Hexagonal TaW2NbP4 from first principles

This crystal was modelled from TaW2MoP4 (P-6m2; itself made from MoP by substitution) by replacing Mo by Nb.

Method
Our DFT code relaxed the cell in r2SCAN, with our DFT code's soft PAW datasets, plane waves to 500 eV, Gaussian smearing of 0.1 eV. A copy was also relaxed with PBEsol (our DFT code) and the machine-learned potential PET-OMat-S.

Computing times, on virtual CPUs of a shared AMD EPYC server
Method | k-points | One run
r2SCAN (our DFT code) | 14×14×3 | 46 s on 1 CPU
PBEsol (our DFT code) | 14×14×3 | 22 s on 1 CPU
mBEEF (VASP) | 14×14×3 | not given
r2SCAN+SOC (our DFT code) | 14×14×3 | 1.9 min on 1 CPU
HSE06 (our DFT code) | 11×11×3 | 39 s on 6 CPUs
PET-OMat-S | n/a | under 1 s on 1 CPU
PBEsol+DMFT (w2dynamics) | 16×16×4 | not given
One run is the wall time to compute the 8-atom cell from scratch, at fixed geometry with those k-points, plus any analysis of its bands, orbitals and charges, which differs between methods. DMFT's k-points and times are for primitive cells, which can have fewer atoms, and one run covers its bands and all the iterations of its loop.

The formation energy's elemental references include orthorhombic P. The resistivity is only the part that phonons cause in a perfect, ordered crystal, by the Boltzmann equation with harmonic phonons and no thermal expansion. In tests, half of 74 compounds measured 1.1 to 2 times r2SCAN's value, or 1.2 to 2.1 times PBEsol's, in part from their defects. A quarter measured more, carbides often several times as much, and a few about a third less than was computed. Spin-orbit coupling is left out, and can matter with Ta or W: in tests with Ta, W, Re, Ir and Pt, leaving it out put the resistivity 4 to 36% low. The mean over directions is the inverse of the mean conductivity, and is near a polycrystal's value.

Properties
Property | r2SCAN | PBEsol | PET-OMat-S
Formation energy (eV/atom) | −0.742 | −0.788 | −0.680
Volume per atom (Å³) | 15.12 | 14.83 | 15.26
Resistivity from phonons at 300 K (mean over directions), in μΩ cm | 16.8 | 14.9 | n/a
Bulk modulus (GPa) | n/a | 232 | 207

It has no band gap in r2SCAN, and the states at the Fermi level are mainly W d, Nb d and Ta d. It has none in HSE06 either. Dynamical mean-field theory (PBEsol+DMFT in w2dynamics; U = 3 eV and J = 0.48 eV on Nb d; a static U of 2 eV on P p) describes the paramagnet at 600 K. Such results depend on U and J, and some true Mott insulators stay metals. The paramagnet is a Fermi liquid. It has a mass enhancement of 1.0 and no large unscreened d moment.

Stability
At 0 K, r2SCAN finds no imaginary vibration in a supercell of 400 atoms.

Structure
The crystal is hexagonal, P-6m2 (No. 187), with a = 3.274 Å, c = 13.024 Å. Its sites are P 2g (0, 0, 0.1289), 2g (0, 0, 0.3719); Nb 1e (2/3, 1/3, 0); Ta 1f (2/3, 1/3, 1/2); W 2i (2/3, 1/3, 0.2504).